Cs2Rb2AuBr2Cl (P2/m)

Cs2Rb2AuBr2Cl was built from Rb4AuBr2Cl (P2/m) by replacing 50% of the Rb by K in an ordered pattern, then replacing K by Cs.

How was it computed?
We optimised the atoms and lattice with plane-wave HSE06 in VASP, keeping the symmetry. We then ran PBEsol+SOC (GPAW) on the result. For comparison we relaxed it with r2SCAN (VASP) and the machine-learned potential PET-OMat-S.

Computing times, on virtual CPUs of a shared Intel Xeon server
Method | k-points | One run
HSE06 (VASP) | 2×4×2 | not given
r2SCAN (VASP) | 4×6×4 | not given
PBEsol+SOC (GPAW) | 4×6×4 | 5.7 min on 2 CPUs
rSCAN (GPAW) | 4×6×4 | 3.5 min on 8 CPUs
DD-RSH-CAM (VASP) | 2×3×2 | not given
HSE06+BSE (VASP) | 3×5×3 | not given
PET-OMat-S | n/a | under 1 s on 1 CPU
One run is the wall time to compute the 8-atom cell from scratch, at fixed geometry with those k-points, plus any analysis of its bands, orbitals and charges, which differs between methods. One run of DD-RSH-CAM (VASP) leaves out the run for its permittivity. Semilocal runs correct the energies, forces and stresses of HSE06 (VASP) for a coarse k-mesh, and a single run's time leaves them out. The time of a method with +BSE in its name includes its semilocal bands and screening, but not the run whose gap it borrows.

The formation energy's elemental references include the Br2 molecule. The HSE06 k-mesh is coarse, which can put its gap about 0.05 eV off.

Where are the atoms?
The crystal is monoclinic (P2/m). Its primitive cell in POSCAR format:
Cs2Rb2AuBr2Cl
1.0
8.719 0 0.0163
0 5.0441 0
-2.8952 0 8.2491
Cl Br Rb Cs Au
1 2 2 2 1
Direct
0 0.5 0.5
0.5 0.5 0
0.5 0 0.5
0.2467 0 0.7411
0.7533 0 0.2589
0.2463 0.5 0.2555
0.7537 0.5 0.7445
0 0 0

What is known of its stability?
At 0 K, PET-OMat-S finds no imaginary vibration in a supercell of 64 atoms.

What does the calculation predict?
Band gap (eV): HSE06 gives 3.92, r2SCAN gives 3.72, PBEsol+SOC gives 3.24
Formation energy (eV/atom): HSE06 gives −1.531, r2SCAN gives −1.660, PET-OMat-S gives −1.535
Volume per atom (Å³): HSE06 gives 45.38, r2SCAN gives 44.06, PET-OMat-S gives 46.01
Bulk modulus (GPa): PET-OMat-S gives 10

In HSE06 the gap is indirect; the valence edge is mainly Au s. Local-orbital LDA in the program SIESTA disagrees on the volume per atom, giving 38.97 Å³. The hybrid DD-RSH-CAM in the program VASP disagrees on the band gap, giving 5.09 eV. Excitons were added by the Bethe-Salpeter equation (HSE06+BSE, in VASP), on r2SCAN bands moved rigidly to the gap of HSE06. In tests, such excitons' binding energies lay 10 to 90% above those of published calculations. The ions are held still. In a polar crystal their screening weakens the real binding, at times severalfold if it is well under 1 eV. In HSE06+BSE, the lowest direct exciton's binding energy is 1.98 eV. The binding energy counts from the smallest direct gap, and that exciton is dark or weak.